Crystal record: HfZr2NbN4 (R3m)

The starting structure is that of HfN (Fm-3m), with 1/2 of the Hf replaced by Zr and 1/4 of the Hf replaced by Nb in one ordered arrangement.

Structure relaxed by PBEsol in the program VASP. Relaxed separately: the machine-learned potential MACE-MPA-0 and r2SCAN (VASP).

Computing times, on virtual CPUs of a shared server
Method | k-points | One run
PBEsol (VASP) | 13×13×13 | 4.1 min on 2 CPUs
r2SCAN (VASP) | 13×13×13 | 3.4 min on 8 CPUs
MACE-MPA-0 | n/a | under 1 s on 1 CPU
One run is the wall time to compute the 8-atom cell from scratch, at fixed geometry with those k-points, plus any analysis of its bands, orbitals and charges, which differs between methods.

The density of states is a broadened average over interpolated bands, and can be 20% or more from the value at the Fermi level itself. The k-mesh alone can make changes of about 3% in the density of states, so its trend here is hardly resolved.

Method | Formation energy (eV/atom) | Volume per atom (Å³) | Bulk modulus (GPa) | Density of states at E_F (states/eV per atom)
PBEsol | −1.791 | 11.34 | n/a | 0.37
MACE-MPA-0 | −1.584 | 11.79 | 270 | n/a
r2SCAN | n/a | 11.66 | n/a | 0.35

It has no band gap in PBEsol, and the states at the Fermi level are mainly Zr d and Nb d.

At 0 K, MACE-MPA-0 finds it unstable, with imaginary vibration in a supercell of 32 atoms (down to 91i cm⁻¹).

Trigonal, R3m (No. 160, hexagonal axes), with a = 3.180 Å, c = 31.088 Å
N 3a (0, 0, 0.3729), 3a (0, 0, 0.1238), 3a (0, 0, 0.8780), 3a (0, 0, 0.6251)
Zr 3a (0, 0, 0.7482), 3a (0, 0, 0.5002)
Nb 3a (0, 0, 0.9998)
Hf 3a (0, 0, 0.2519)